Relaxed structures: SrCO3

The crystal structure of SrCO3 was changed from R3m to C2/m or Pmmn. The composition was held, and the atoms and the lattice relaxed within each structure's symmetry.

SrCO3 (R3m), relaxed in MS-PBEl (VASP):
{"group": "R3m", "cell": {"a": 5.2, "c": 8.778}, "sites": [["C", "3a", 0, 0, 0.442], ["O", "9b", 0.0455, 0.5227, 0.1049], ["Sr", "3a", 0, 0, 0.9936]]}

SrCO3 (C2/m), relaxed in MS-PBEl (VASP):
{"group": "C2/m", "cell": {"a": 7.072, "b": 5.207, "c": 8.42, "beta": 113.34}, "sites": [["C", "4i", 0.0388, 0.5, 0.7323], ["O", "4i", 0.1238, 0.5, 0.4084], ["O", "8j", 0.1249, 0.2841, 0.8028], ["Sr", "2a", 0, 0, 0], ["Sr", "2c", 0, 0, 0.5]]}

SrCO3 (Pmmn), unstable to distortion according to a learned potential, relaxed in MS-PBEl (VASP):
{"group": "Pmmn", "origin": 2, "cell": {"a": 5.239, "b": 5.256, "c": 4.512}, "sites": [["C", "2b", 0.25, 0.75, 0.5053], ["O", "2b", 0.25, 0.75, 0.7947], ["O", "4e", 0.25, 0.535, 0.3653], ["Sr", "2a", 0.25, 0.25, 0.8788]]}
